Relaxed structures: SmNiFeSn2

In SmNiFeSn2, every Sn atom was replaced by Ga or In. Each began in the structure of SmNiFeSn2, and the atoms and the lattice relaxed within its symmetry.

SmNiFeGa2 (I-4m2), held on the lattice of SmNiFeSn2, spin-polarized, relaxed in PBEsol (VASP):
{"group": "I-4m2", "cell": {"a": 4.362, "c": 10.649}, "sites": [["Fe", "2c", 0, 0.5, 0.25], ["Ga", "4e", 0, 0, 0.3548], ["Ni", "2d", 0, 0.5, 0.75], ["Sm", "2a", 0, 0, 0]]}
